PtSiGe (I-4)

PtSiGe was built from PtSi2 (Fm-3m) by making a 1 + 1 superlattice of Si and Ge (001) planes, then rearranging the Ge and Si atoms into a pattern of space group I-4.

How was it computed?
The geometry is from r2SCAN (VASP, 500 eV cutoff) under symmetry constraints. Single-point runs followed with TM (VASP). Values from PBEsol (GPAW) and the machine-learned potential MACE-MPA-0 follow a separate relaxation.

Computing times, on virtual CPUs of a shared AMD EPYC server
Method | k-points | One run
r2SCAN (VASP) | 6×6×6 | not given
r2SCAN (GPAW) | 6×6×6 | 15 min on 8 CPUs
PBEsol (GPAW) | 6×6×6 | 2.4 min on 6 CPUs
TM (VASP) | 6×6×6 | not given
LAK (VASP) | 6×6×6 | not given
MACE-MPA-0 | n/a | under 1 s on 1 CPU
One run is the wall time to compute the 12-atom cell from scratch, at fixed geometry with those k-points, plus any analysis of its bands, orbitals and charges, which differs between methods.

TM is Tao and Mo's meta-GGA, which comes from an expansion of the density matrix. The density of states is a broadened average over interpolated bands, and can be 20% or more from the value at the Fermi level itself. The k-mesh alone can make changes of about 3% in the density of states, so its trend here is hardly resolved.

Where are the atoms?
data_PtSiGe
_symmetry_space_group_name_H-M 'I-4'
_symmetry_Int_Tables_number 82
_cell_length_a 5.828
_cell_length_b 5.828
_cell_length_c 12.03
_cell_angle_alpha 90
_cell_angle_beta 90
_cell_angle_gamma 90
loop_
_atom_site_label
_atom_site_fract_x
_atom_site_fract_y
_atom_site_fract_z
Ge1 0 0.5 0.0025
Si1 0 0 0.2487
Ge2 0 0 0
Si2 0 0 0.5
Ge3 0 0.5 0.25
Si3 0.5 0 0.25
Pt1 0.2511 0.2342 0.3687

What does the calculation predict?
Method | Formation energy (eV/atom) | Volume per atom (Å³) | Bulk modulus (GPa) | Density of states within 0.4 eV of E_F (states/eV per atom)
r2SCAN | −0.347 | 17.02 | n/a | 0.29
PBEsol | −0.410 | 16.97 | n/a | 0.34
MACE-MPA-0 | −0.374 | 17.57 | 141 | n/a
TM | n/a | n/a | n/a | 0.34

It has no band gap in r2SCAN.

What is known of its stability?
At 0 K, MACE-MPA-0 finds no imaginary vibration in a supercell of 48 atoms. In r2SCAN another ordering, of space group P4/nmm, lies 19 meV/atom lower.